Relaxed structures: BaF2

A uniaxial stress strained BaF2 along [111]. Positive strain is tensile. The atoms and the rest of the lattice relaxed, so that the only stress is the imposed one.

BaF2 (Fm-3m), -0.8% uniaxial strain along [111], relaxed in PBE (Quantum ESPRESSO) (doubtful):
{"group": "R-3m", "cell": {"a": 4.423, "c": 10.719}, "sites": [["Ba", "3a", 0, 0, 0], ["F", "6c", 0, 0, 0.2507]]}

BaF2 (Fm-3m), +0.8% uniaxial strain along [111], relaxed in PBE (Quantum ESPRESSO) (doubtful):
{"group": "R-3m", "cell": {"a": 4.401, "c": 10.892}, "sites": [["Ba", "3a", 0, 0, 0], ["F", "6c", 0, 0, 0.2494]]}

BaF2 (Fm-3m), +1.6% uniaxial strain along [111], relaxed in PBE (Quantum ESPRESSO) (doubtful):
{"group": "R-3m", "cell": {"a": 4.39, "c": 10.979}, "sites": [["Ba", "3a", 0, 0, 0], ["F", "6c", 0, 0, 0.2489]]}

BaF2 (Fm-3m), +1.6% uniaxial strain along [111], other dimensions held, relaxed in PBE (Quantum ESPRESSO) (doubtful):
{"group": "R-3m", "cell": {"a": 4.411, "c": 10.979}, "sites": [["Ba", "3a", 0, 0, 0], ["F", "6c", 0, 0, 0.2492]]}
